Crystal record: AgW2O6 (Fm-3m)

AgW2O6 was modelled from NaW2O6 (Imm2) by replacing Na by Ag.

How was it computed?
VASP relaxed the cell in PBEsol, with PBE PAW potentials (O, Ag, W_sv), a 520 eV cutoff, Gaussian smearing of 0.1 eV. A copy was also relaxed with the machine-learned potential PET-OMAD-S.

Computing times, on virtual CPUs of a shared server
Method | k-points | One run
PBEsol (VASP) | 8×8×8 | 3.2 min on 1 CPU
r2SCAN (VASP) | 8×8×8 | 6.1 min on 2 CPUs
PET-OMAD-S | n/a | under 1 s on 1 CPU
One run is the wall time to compute the 9-atom cell from scratch, at fixed geometry with those k-points, plus any analysis of its bands, orbitals and charges, which differs between methods.

A machine-learned potential finds that this structure, once disturbed, distorts and gains at least 10 meV per atom. The density of states is a broadened average over interpolated bands, and can be 20% or more from the value at the Fermi level itself.

Where are the atoms?
The crystal is cubic (Fm-3m). Its primitive cell in extended XYZ format, in Å:
9
Lattice="-2.7223 3.8499 2.7223 2.7223 -3.8499 2.7223 2.7223 3.8499 -2.7223" pbc="T T T"
O 1.361 -1.925 1.386
O 1.361 1.925 1.386
O 2.722 0 0.025
O 1.361 1.925 -1.336
O 0 0 2.747
O -1.361 1.925 1.386
Ag 0 0 0.025
W 0 1.925 2.747
W 2.722 1.925 0.025

What does the calculation predict?
Property | Method and value
Formation energy (eV/atom) | PBEsol gives −1.847
Volume per atom (Å³) | PBEsol gives 12.68, PET-OMAD-S gives 12.68
Bulk modulus (GPa) | PET-OMAD-S gives 235
Density of states at E_F (states/eV per atom) | PBEsol gives 0.16

It has no band gap in PBEsol, and the states at the Fermi level are mainly W d.

What is known of its stability?
At 0 K, PET-OMAD-S finds it unstable, with imaginary vibration at the zone centre (down to 36i cm⁻¹).